Relaxed structures: K2CdZnBi2

Films of K2CdZnBi2 with (11-20) faces were cut to different thicknesses. Each has the bulk's composition, and bare surfaces. The in-plane lattice was held at the bulk's, and all atoms relaxed.

The (11-20) surface of K2CdZnBi2 (P-6m2), 4.8 Å film, relaxed in PBEsol:
12
Lattice="10.4201 0 0 0 8.3268 0 0 0 15.4022" pbc="T T F"
Bi 0 1.46 6.086
Bi 5.21 6.958 6.29
K 2.635 4.138 6.461
K 7.785 4.138 6.461
Cd 0 7.212 7.069
Zn 5.21 1.074 7.195
Zn 5.21 5.238 8.207
Cd 0 3.048 8.333
K 2.635 8.301 8.941
K 7.785 8.301 8.941
Bi 5.21 2.795 9.112
Bi 0 5.624 9.316

The (11-20) surface of K2CdZnBi2 (P-6m2), 7.2 Å film, relaxed in PBEsol:
18
Lattice="10.4201 0 0 0 8.3268 0 0 0 17.8044" pbc="T T F"
Bi 0 1.741 6.139
Bi 5.21 6.712 6.34
K 2.641 4.16 6.632
K 7.779 4.16 6.632
Cd 0 7.461 6.966
Zn 5.21 0.802 7.258
Cd 0 2.325 8.902
Bi 5.21 2.896 8.902
Bi 0 5.378 8.902
Zn 5.21 6.049 8.902
K 2.585 8.274 8.902
K 7.835 8.274 8.902
Zn 5.21 0.802 10.546
Cd 0 7.461 10.839
K 2.641 4.16 11.172
K 7.779 4.16 11.172
Bi 5.21 6.712 11.464
Bi 0 1.741 11.666

The (11-20) surface of K2CdZnBi2 (P-6m2), 9.6 Å film, relaxed in PBEsol:
24
Lattice="10.4201 0 0 0 8.3268 0 0 0 20.2066" pbc="T T F"
Bi 0 1.755 6.027
Bi 5.21 6.711 6.463
K 2.641 4.18 6.597
K 7.779 4.18 6.597
Cd 0 7.54 6.989
Zn 5.21 0.831 7.254
Cd 0 2.53 8.723
Bi 5.21 2.851 8.913
Bi 0 5.479 8.884
Zn 5.21 5.705 8.91
K 2.612 8.262 9.101
K 7.808 8.262 9.101
K 2.612 4.099 11.106
K 7.808 4.099 11.106
Bi 0 1.316 11.323
Zn 5.21 1.542 11.297
Bi 5.21 7.014 11.294
Cd 0 6.694 11.483
Zn 5.21 4.994 12.952
Cd 0 3.376 13.217
K 2.641 0.017 13.609
K 7.779 0.017 13.609
Bi 5.21 2.548 13.744
Bi 0 5.918 14.179
